Relaxed structures: ZnS

One point defect at a time was put into ZnS: S vacancy (site 1 of 3); Zn interstitial. The perfect cell has 36 atoms. Its lattice was held, and the atoms relaxed.

A neutral S vacancy (site 1 of 3) in ZnS (P63mc), 36-atom cell, relaxed in PBE (VASP):
35
Lattice="5.7734 -3.3333 0 -5.7734 -3.3333 0 0 0 -18.8822" pbc="T T T"
Zn -1.675 -3.471 -18.839
Zn 1.93 -3.048 -18.839
S -5.671 -3.274 -16.741
S -1.875 -3.289 -16.545
S 1.988 -3.313 -16.545
Zn -1.797 -5.552 -15.807
Zn -3.85 -2.223 -15.752
Zn 0.067 -2.114 -15.807
S -1.89 -5.545 -13.434
S -3.825 -2.208 -13.402
S 0.026 -2.198 -13.434
Zn -3.823 -4.439 -12.604
Zn 0.018 -4.425 -12.604
Zn -1.896 -1.095 -12.605
S -0.023 -4.458 -10.237
S -1.95 -1.126 -10.243
S 1.901 -1.125 -10.237
Zn 1.899 -3.35 -9.418
Zn -1.952 -3.347 -9.418
Zn -0.035 -0.02 -9.415
S -1.984 -3.375 -7.051
S 1.859 -3.364 -7.051
S -0.099 -0.058 -7.045
Zn -0.052 -4.503 -6.253
Zn 1.848 -1.127 -6.253
Zn -2.037 -1.176 -6.188
S -0.073 -4.537 -3.897
S 1.808 -1.128 -3.897
S -2.122 -1.225 -3.802
Zn -0.107 -2.302 -3.208
Zn 3.727 -2.275 -3.208
Zn -4.047 -2.337 -2.699
S -1.867 -5.587 -0.837
S 0.002 -2.157 -0.837
Zn -5.214 -3.011 -0.432

A neutral Zn interstitial in ZnS (P63mc), 36-atom cell, relaxed in PBE (VASP):
{"group": "P31m", "cell": {"a": 6.667, "c": 18.882}, "sites": [["S", "1a", 0, 0, 0.0386], ["S", "1a", 0, 0, 0.7095], ["S", "2b", "1/3", "2/3", 0.0402], ["S", "2b", "1/3", "2/3", 0.7126], ["S", "3c", 0, 0.3325, 0.8754], ["S", "3c", 0, 0.347, 0.371], ["S", "3c", 0, 0.6539, 0.5478], ["S", "3c", 0, 0.6691, 0.2035], ["Zn", "1a", 0, 0, 0.1616], ["Zn", "1a", 0, 0, 0.4346], ["Zn", "1a", 0, 0, 0.8337], ["Zn", "2b", "1/3", "2/3", 0.1642], ["Zn", "2b", "1/3", "2/3", 0.836], ["Zn", "3c", 0, 0.3275, 0.5058], ["Zn", "3c", 0, 0.334, 0.9992], ["Zn", "3c", 0, 0.6628, 0.6716], ["Zn", "3c", 0, 0.6736, 0.3268]]}
